Relaxed structures: LiCO2

In LiCO2, one C atom in 8 was replaced by B, N or Si. All runs used one cell of 32 atoms, in which the atoms and the lattice relaxed.

B substituting for C in LiCO2 (P21/c), 1 in 8, spin-polarized, relaxed in PBEsol:
32
Lattice="3.5531 5.0272 0.0041 3.611 -5.0837 0.033 -0.7956 0.0286 -9.1171" pbc="T T T"
C 0.58 -1.819 -9.08
B 4.157 -1.6 -9.026
O 2.005 -3.459 -8.065
O 0.44 -1.287 -7.95
O 1.931 1.38 -8.045
O 4.343 -1.154 -7.819
Li 6.201 -0.111 -7.185
Li 3.004 0.017 -7.089
Li 1.275 -2.423 -6.508
Li 4.77 -2.504 -6.448
O 3.656 -3.921 -5.698
O 3.759 1.187 -5.709
O 2.313 -1.069 -5.625
O 5.85 -1.201 -5.516
C 3.59 -4.448 -4.559
C 3.627 0.646 -4.581
C 2.791 -0.67 -4.532
C 2.741 4.323 -4.486
O 4.104 1.045 -3.489
O 0.481 1.063 -3.517
O 2.666 -1.219 -3.407
O 2.657 3.802 -3.345
Li 5.034 -2.594 -2.56
Li 5.075 2.458 -2.594
Li 3.515 -0.125 -2.015
Li 3.393 4.975 -1.925
O 2.285 1.214 -1.161
O 4.442 -1.458 -1.083
O 5.877 1.309 -1.136
O 4.417 3.562 -1.045
C 2.253 -3.135 -0.025
C 2.273 1.686 -0.022

B substituting for C in LiCO2 (P21/c), 1 in 8, spin-polarized, relaxed in r2SCAN:
32
Lattice="3.3976 5.0972 0.0075 3.4602 -5.1596 0.0941 -0.8432 0.0812 -9.1196" pbc="T T T"
C 0.498 -1.789 -9.036
B 3.876 -1.503 -8.957
O 1.86 -3.502 -8.065
O 1.808 1.438 -8.082
O 0.447 -1.235 -7.911
O 4.071 -1.128 -7.741
Li 5.84 -0.081 -7.113
Li 2.638 -0.015 -7.042
Li 1.16 -2.49 -6.468
Li 4.535 -2.516 -6.4
O 3.41 -3.937 -5.657
O 3.437 1.204 -5.699
O 2.102 -1.112 -5.516
O 5.545 -1.192 -5.422
C 3.4 0.665 -4.569
C 3.412 -4.47 -4.523
C 2.631 -0.687 -4.464
C 2.623 4.414 -4.48
O 0.484 1.132 -3.569
O 3.928 1.087 -3.514
O 2.598 -1.229 -3.336
O 2.621 3.881 -3.343
Li 4.791 2.538 -2.564
Li 4.792 -2.568 -2.51
Li 3.433 -0.06 -1.987
Li -0.06 0.009 -1.933
O 2.107 1.203 -1.168
O 5.573 1.325 -1.114
O 4.243 -1.435 -1.014
O 4.188 3.616 -0.966
C 2.15 -3.2 -0.003
C 2.157 1.68 -0.036

N substituting for C in LiCO2 (P21/c), 1 in 8, spin-polarized, relaxed in PBEsol:
32
Lattice="3.6984 4.972 -0.1538 3.685 -4.958 -0.1515 -0.4221 0.0017 -9.0742" pbc="T T T"
N 4.719 -1.892 -9.285
C 1.009 -1.822 -9.131
O 5.917 1.378 -8.213
O 4.419 -1.373 -8.144
O 2.205 1.428 -8.05
O 0.76 -1.35 -7.993
Li 7.035 0.004 -7.452
Li 3.337 0.038 -7.314
Li 5.214 -2.472 -6.679
Li 1.564 -2.472 -6.547
O 4.152 -3.857 -5.846
O 2.707 -1.101 -5.781
O 4.17 1.14 -5.85
O 2.667 3.855 -5.78
C 3.897 -4.326 -4.708
C 3.074 -0.638 -4.67
C 3.922 0.668 -4.711
C 3.042 4.312 -4.67
O 4.27 -3.867 -3.599
O 4.289 1.131 -3.6
O 2.827 -1.111 -3.531
O 2.785 3.845 -3.532
Li 5.387 -2.479 -2.851
Li 1.741 -2.479 -2.68
Li 3.592 0.033 -2.065
Li 3.601 4.954 -2.08
O 6.223 1.366 -1.387
O 4.724 -1.385 -1.318
O 1.066 -1.361 -1.168
O 2.511 1.417 -1.244
C 5.978 1.842 -0.249
C 2.263 1.867 -0.096
